Crystal record: SbB7P6As2 (P3m1)

SbB7P6As2 was built from AlB7P6As2 (P3m1; itself made from BP by substitution) by replacing Al by Sb.

Structure relaxed by r2SCAN in the program VASP. Relaxed separately: PBEsol (VASP) and the machine-learned potential MACE-MPA-0.

Computing times, on virtual CPUs of a shared Intel Xeon server
Method | k-points | One run
r2SCAN (VASP) | 11×11×2 | 4.1 min on 4 CPUs
PBEsol (VASP) | 11×11×2 | 4 min on 2 CPUs
SCAN (VASP) | 11×11×2 | 23 min on 2 CPUs
HSE06 (VASP) | 10×10×2 | 25 min on 16 CPUs
HSEsol (VASP) | 10×10×2 | 25 min on 16 CPUs
MACE-MPA-0 | n/a | under 1 s on 1 CPU
One run is the wall time to compute the 16-atom cell from scratch, at fixed geometry with those k-points, plus any analysis of its bands, orbitals and charges, which differs between methods. HSE06 (VASP) takes its exact exchange from every second k-point along each axis. HSEsol (VASP) takes its exact exchange from every second k-point along each axis.

A machine-learned potential finds that this structure, once disturbed, distorts and gains at least 15 meV per atom. The formation energy's elemental references include orthorhombic P. The density of states is a broadened average over interpolated bands, and can be 20% or more from the value at the Fermi level itself.

The crystal is trigonal (P3m1). Its primitive cell in POSCAR format:
SbB7P6As2
1.0
3.2084 0 0
-1.6042 2.7786 0
0 0 24.5956
B Sb P As
7 1 6 2
Direct
0.6667 0.3333 0.1779
0.6667 0.3333 0.3922
0.3333 0.6667 0.2847
0.6667 0.3333 0.6071
0.3333 0.6667 0.4996
0.6667 0.3333 0.8219
0.3333 0.6667 0.7145
0.3333 0.6667 0.0391
0.6667 0.3333 0.2579
0.6667 0.3333 0.4728
0.3333 0.6667 0.3653
0.6667 0.3333 0.6877
0.3333 0.6667 0.5802
0.3333 0.6667 0.7954
0.3333 0.6667 0.1475
0.6667 0.3333 0.9062

Method | Formation energy (eV/atom) | Volume per atom (Å³) | Density of states within 0.4 eV of E_F (states/eV per atom)
r2SCAN | −0.304 | 13.70 | 0.06
PBEsol | −0.266 | 13.41 | 0.07
MACE-MPA-0 | −0.237 | 14.06 | n/a

It has no band gap in r2SCAN, and the states at the Fermi level are mainly As p and Sb p. It has none in HSE06 or HSEsol either.

At 0 K, MACE-MPA-0 finds almost no stiffness against one strain.